Sn2CSiO8 (C2)

Sn2CSiO8 was modelled from Sn2GeSiO8 (C2; itself made from SiO2 by substitution) by replacing Ge by C.

Method
Structure relaxed by PBE in the program VASP. Also run on that structure: the hybrid HSE06@PBE (GPAW). Relaxed separately: the machine-learned potential MACE-MPA-0+D3(BJ).

Computing times, on virtual CPUs of a shared server
Method | k-points | One run
PBE (VASP) | 5×5×4 | not given
HSE06@PBE (GPAW) | 3×3×2 | 2.6 min on 4 CPUs
MACE-MPA-0+D3(BJ) | n/a | under 1 s on 1 CPU
One run is the wall time to compute the 12-atom cell from scratch, at fixed geometry with those k-points, plus any analysis of its bands, orbitals and charges, which differs between methods.

The formation energy's elemental references include diamond-cubic C.

Structure
The crystal is monoclinic (C2). Its primitive cell in extended XYZ format, in Å:
12
Lattice="3.446 3.4004 -0.0286 3.446 -3.4004 -0.0286 0.0605 0 -7.3206" pbc="T T T"
O 5.605 -0.283 -7.165
O 1.193 0.404 -3.687
O 5.759 0.404 -3.691
O 3.366 1.384 -1.455
O 1.347 -0.283 -0.213
O 3.586 1.384 -5.923
O 3.51 -1.441 -2.51
O 3.443 -1.441 -4.868
Si 3.446 2.195 -0.029
C 3.476 -2.203 -3.689
Sn 4.82 -0.06 -5.38
Sn 2.133 -0.06 -1.998

Si has 4 O at 1.64 to 1.65 Å; Sn has 4 O at 1.96 to 2.02 Å; C has 4 O at 1.40 to 1.41 Å.

Properties
Band gap (eV): PBE gives 2.43, HSE06@PBE gives 4.20
Formation energy (eV/atom): PBE gives −1.604, MACE-MPA-0+D3(BJ) gives −1.794
Volume per atom (Å³): PBE gives 14.30, MACE-MPA-0+D3(BJ) gives 12.83
Bulk modulus (GPa): MACE-MPA-0+D3(BJ) gives 20
Harmonic-mean electron mass (m_e): PBE gives 0.565

In PBE the gap is indirect; the valence edge is mainly O p; the conduction edge is mainly O p, Sn s and O s.

Stability
At 0 K, MACE-MPA-0+D3(BJ) finds it unstable, with imaginary vibration in a supercell of 48 atoms (down to 39i cm⁻¹).